Relaxed structures: Gd2CuO4

A uniaxial stress strained Gd2CuO4 along [001]. Positive strain is tensile. The atoms and the rest of the lattice relaxed, so that the only stress is the imposed one.

Gd2CuO4 (I4/mmm), spin-polarized, unstable to distortion according to a learned potential, relaxed in PBE (VASP):
{"group": "I4/mmm", "cell": {"a": 3.912, "c": 11.973}, "sites": [["Cu", "2a", 0, 0, 0], ["Gd", "4e", 0, 0, 0.3491], ["O", "4c", 0, 0.5, 0], ["O", "4d", 0, 0.5, 0.25]]}

Gd2CuO4 (I4/mmm), -0.5% uniaxial strain along [001], spin-polarized, relaxed in PBE (VASP):
{"group": "I4/mmm", "cell": {"a": 3.915, "c": 11.913}, "sites": [["Cu", "2a", 0, 0, 0], ["Gd", "4e", 0, 0, 0.3492], ["O", "4c", 0, 0.5, 0], ["O", "4d", 0, 0.5, 0.25]]}

Gd2CuO4 (I4/mmm), -1% uniaxial strain along [001], spin-polarized, relaxed in PBE (VASP):
{"group": "I4/mmm", "cell": {"a": 3.918, "c": 11.853}, "sites": [["Cu", "2a", 0, 0, 0], ["Gd", "4e", 0, 0, 0.3493], ["O", "4c", 0, 0.5, 0], ["O", "4d", 0, 0.5, 0.25]]}

Gd2CuO4 (I4/mmm), -1.5% uniaxial strain along [001], spin-polarized, relaxed in PBE (VASP):
{"group": "I4/mmm", "cell": {"a": 3.92, "c": 11.793}, "sites": [["Cu", "2a", 0, 0, 0], ["Gd", "4e", 0, 0, 0.3493], ["O", "4c", 0, 0.5, 0], ["O", "4d", 0, 0.5, 0.25]]}

Gd2CuO4 (I4/mmm), -1.5% uniaxial strain along [001], other dimensions held, spin-polarized, relaxed in PBE (VASP):
{"group": "I4/mmm", "cell": {"a": 3.912, "c": 11.793}, "sites": [["Cu", "2a", 0, 0, 0], ["Gd", "4e", 0, 0, 0.3494], ["O", "4c", 0, 0.5, 0], ["O", "4d", 0, 0.5, 0.25]]}
